Computed properties of Ta2WMn (P4/mmm)

The starting structure is a calculated one from the Alexandria database (agm003183150).

Method
PBEsol: plane-wave DFT (GPAW), gave the structure
HSE06: hybrid DFT (VASP), at the PBEsol geometry
MACE-MPA-0: machine-learned potential, relaxed for itself
r2SCAN: meta-GGA DFT (VASP), relaxed for itself

Computing times, on virtual CPUs of a shared Intel Xeon server
Method | k-points | One run
PBEsol (GPAW) | 12×12×6 | 2.4 min on 2 CPUs
r2SCAN (VASP) | 12×12×6 | not given
TASK (VASP) | 12×12×6 | not given
HSE06 (VASP) | 12×12×6 | not given
MACE-MPA-0 | n/a | under 1 s on 1 CPU
PBEsol+DMFT (w2dynamics) | 12×12×6 | not given
One run is the wall time to compute the 4-atom cell from scratch, at fixed geometry with those k-points, plus any analysis of its bands, orbitals and charges, which differs between methods. HSE06 (VASP) takes its exact exchange from every second k-point along each axis. DMFT's k-points and times are for primitive cells, which can have fewer atoms, and one run covers its bands and all the iterations of its loop.

The properties listed below are for a state with no moment on Mn. The formation energy's elemental references include antiferromagnetic fcc Mn. The Fermi velocity is from interpolated bands, which at times puts it 10 to 20% too low. HSE06 tends to make a metal's bands too wide and its moments too large, so a GGA is often nearer to measurement. The density of states is a broadened average over interpolated bands, and can be 20% or more from the value at the Fermi level itself.

Structure
data_Ta2WMn
_symmetry_space_group_name_H-M 'P4/mmm'
_symmetry_Int_Tables_number 123
_cell_length_a 3.128
_cell_length_b 3.128
_cell_length_c 6.274
_cell_angle_alpha 90
_cell_angle_beta 90
_cell_angle_gamma 90
loop_
_atom_site_label
_atom_site_fract_x
_atom_site_fract_y
_atom_site_fract_z
Mn1 0.5 0.5 0.5
Ta1 0 0 0.2604
W1 0.5 0.5 0

Stability
At 0 K, PBEsol finds no imaginary vibration at the zone centre.

Properties
Property | PBEsol | HSE06 | MACE-MPA-0 | r2SCAN
Formation energy (eV/atom) | −0.138 | n/a | −0.157 | −0.055
Volume per atom (Å³) | 15.35 | n/a | 15.87 | 15.62
Bulk modulus (GPa) | 258 | n/a | 292 | 252
Density of states at E_F (states/eV per atom) | 0.57 | 0.46 | n/a | 0.54
Shear modulus (GPa) | 96 | n/a | 102 | 92
Debye temperature from elasticity (K) | 327 | n/a | 338 | 321
Highest phonon at Γ (cm⁻¹) | 267 | n/a | 243 | 282
Mean Fermi velocity (10⁵ m/s) | 5.1 | 5.9 | n/a | 5.2

It has no band gap in PBEsol, and the states at the Fermi level are mainly Mn d, W d and Ta d. It has none in HSE06 either. Dynamical mean-field theory (PBEsol+DMFT in w2dynamics; U = 6 eV and J = 0.76 eV on Mn d) describes the paramagnet at 600 K. Such results depend on U and J. The paramagnet is a Fermi liquid. It has a mass enhancement of 1.1 and no large unscreened d moment.